Relaxed structures: SrAl2SnO6

In SrAl2SnO6, every Sr atom was replaced by Ba or Pb. Each began in the structure of SrAl2SnO6, and the atoms and the lattice relaxed within its symmetry.

BaAl2SnO6 (I-42m), unstable to distortion according to a learned potential, relaxed in r2SCAN (VASP):
{"group": "I-42m", "cell": {"a": 5.406, "c": 7.485}, "sites": [["Al", "4d", 0, 0.5, 0.25], ["Ba", "2b", 0, 0, 0.5], ["O", "4c", 0, 0.5, 0], ["O", "8i", 0.1838, 0.1838, 0.7915], ["Sn", "2a", 0, 0, 0]]}

BaAl2SnO6 (I-42m), unstable to distortion according to a learned potential, relaxed in PBEsol (VASP):
{"group": "I-42m", "cell": {"a": 5.378, "c": 7.518}, "sites": [["Al", "4d", 0, 0.5, 0.25], ["Ba", "2b", 0, 0, 0.5], ["O", "4c", 0, 0.5, 0], ["O", "8i", 0.1844, 0.1844, 0.7905], ["Sn", "2a", 0, 0, 0]]}

BaAl2SnO6 (I-42m), held on the lattice of SrAl2SnO6, relaxed in r2SCAN (VASP):
{"group": "I-42m", "cell": {"a": 5.282, "c": 7.402}, "sites": [["Al", "4d", 0, 0.5, 0.25], ["Ba", "2b", 0, 0, 0.5], ["O", "4c", 0, 0.5, 0], ["O", "8i", 0.1857, 0.1857, 0.7899], ["Sn", "2a", 0, 0, 0]]}

BaAl2SnO6 (I-42m), held on the lattice of SrAl2SnO6, relaxed in PBEsol (VASP):
{"group": "I-42m", "cell": {"a": 5.273, "c": 7.426}, "sites": [["Al", "4d", 0, 0.5, 0.25], ["Ba", "2b", 0, 0, 0.5], ["O", "4c", 0, 0.5, 0], ["O", "8i", 0.1861, 0.1861, 0.7893], ["Sn", "2a", 0, 0, 0]]}
